Pt2Te2ClF3 (P1)

This crystal was modelled from PtTeCl2 (P-1) by replacing 75% of the Cl by F in an ordered pattern.

Structure relaxed by rVV10 in our DFT code. Also run on that structure: the hybrid HSE06 (VASP) and the hybrid HISS (our DFT code). Relaxed separately: r2SCAN+rVV10 (our DFT code).

Computing times, on virtual CPUs of a shared AMD EPYC server
Method | k-points | One run
rVV10 (our DFT code) | 6×4×4 | 56 s on 1 CPU
r2SCAN+rVV10 (our DFT code) | 6×4×4 | 51 s on 1 CPU
HISS (our DFT code) | 4×2×2 | 66 s on 1 CPU
HSE06 (VASP) | 4×2×2 | not given
One run is the wall time to compute the 8-atom cell from scratch, at fixed geometry with those k-points, plus any analysis of its bands, orbitals and charges, which differs between methods.

Spin-orbit coupling is left out of the properties listed below, though the crystal holds Pt and Te. HISS is a doubly range-separated hybrid on PBE, with exact exchange only at middle range. The geometry comes from the rVV10 functional, which tends to make lattice constants too large, by up to about 3%.

The crystal is triclinic, P1 (No. 1), with a = 3.929 Å, b = 6.565 Å, c = 6.738 Å, α = 107.4°, β = 90.7°, γ = 93.8°. Its sites are Cl (0.806, 0.484, 0.775); F (0.180, 0.504, 0.174), (0.629, 0.823, 0.583), (0.368, 0.183, 0.433); Te (0.720, 0.001, 0.235), (0.289, 0.004, 0.788); Pt (0.773, 0.259, 0.008), (0.235, 0.743, 0.003).

Property | Method and value
Band gap (eV) | rVV10 gives 1.26, HSE06 gives 2.17, r2SCAN+rVV10 gives 1.67, HISS gives 2.52
Formation energy (eV/atom) | rVV10 gives −1.079, r2SCAN+rVV10 gives −1.127
Volume per atom (Å³) | rVV10 gives 20.67, r2SCAN+rVV10 gives 20.18
Bulk modulus (GPa) | rVV10 gives 27, r2SCAN+rVV10 gives 29
Harmonic-mean electron mass (m_e) | r2SCAN+rVV10 gives 0.702
Shear modulus (GPa) | rVV10 gives 12, r2SCAN+rVV10 gives 12

In rVV10 the gap is nearly direct; the valence edge is mainly Pt d and Te p; the conduction edge is mainly Te p and Pt d.

At 0 K, rVV10 finds no imaginary vibration at the zone centre.